Crystal record: RbLiTeI6 (P312)

RbLiTeI6 was built from RbLiTeCl6 (P312) by replacing Cl by I.

Method
Our DFT code relaxed the cell in r2SCAN, with our DFT code's soft PAW datasets, plane waves to 500 eV, Gaussian smearing of 0.02 eV. A copy was also relaxed with the hybrid HSE06 (VASP).

Computing times, on virtual CPUs of a shared AMD EPYC server
Method | k-points | One run
r2SCAN (our DFT code) | 5×5×4 | 2.2 min on 1 CPU
r2SCAN+D3(BJ) (our DFT code) | 5×5×4 | 80 s on 1 CPU
HISS (our DFT code) | 3×3×2 | 83 s on 2 CPUs
HSE06 (VASP) | 3×3×2 | not given
One run is the wall time to compute the 9-atom cell from scratch, at fixed geometry with those k-points, plus any analysis of its bands, orbitals and charges, which differs between methods. Semilocal runs correct the energies, forces and stresses of HISS (our DFT code) and HSE06 (VASP) for a coarse k-mesh, and a single run's time leaves them out.

Spin-orbit coupling is left out of the properties listed below, though the crystal holds I and Te. The formation energy's elemental references include the I2 molecule. The HSE06 k-mesh is coarse, which can put its gap about 0.05 eV off.

Structure
The crystal is trigonal (P312). Its primitive cell in JSON:
{"lattice_angstrom": [[7.649, 0.0, 0.0], [-3.8245, 6.6242, 0.0], [0.0, 0.0, 8.1902]], "species": ["Li", "I", "I", "I", "I", "I", "I", "Rb", "Te"], "fractional": [[0.3333, 0.6667, 0.5], [0.3667, 0.0011, 0.7087], [0.9989, 0.3656, 0.7087], [0.6344, 0.6333, 0.7087], [0.9989, 0.6333, 0.2913], [0.6344, 0.0011, 0.2913], [0.3667, 0.3656, 0.2913], [0.0, 0.0, 0.0], [0.6667, 0.3333, 0.5]]}

Properties
Band gap (eV): r2SCAN gives 2.23, HSE06 gives 2.74
Formation energy (eV/atom): r2SCAN gives −0.914, HSE06 gives −0.801
Volume per atom (Å³): r2SCAN gives 46.11, HSE06 gives 46.69

In r2SCAN the gap is nearly direct; the valence edge is mainly I p; the conduction edge is mainly I p and Te p. Local-orbital PBEsol+D3 in the program SIESTA disagrees on the volume per atom, giving 40.72 Å³. r2SCAN-L in the program VASP has no result, as it failed a test of convergence.

Stability
At 0 K, r2SCAN finds a vibration that is very soft or unstable, though the hybrid HISS in our DFT code finds no imaginary vibration at the zone centre.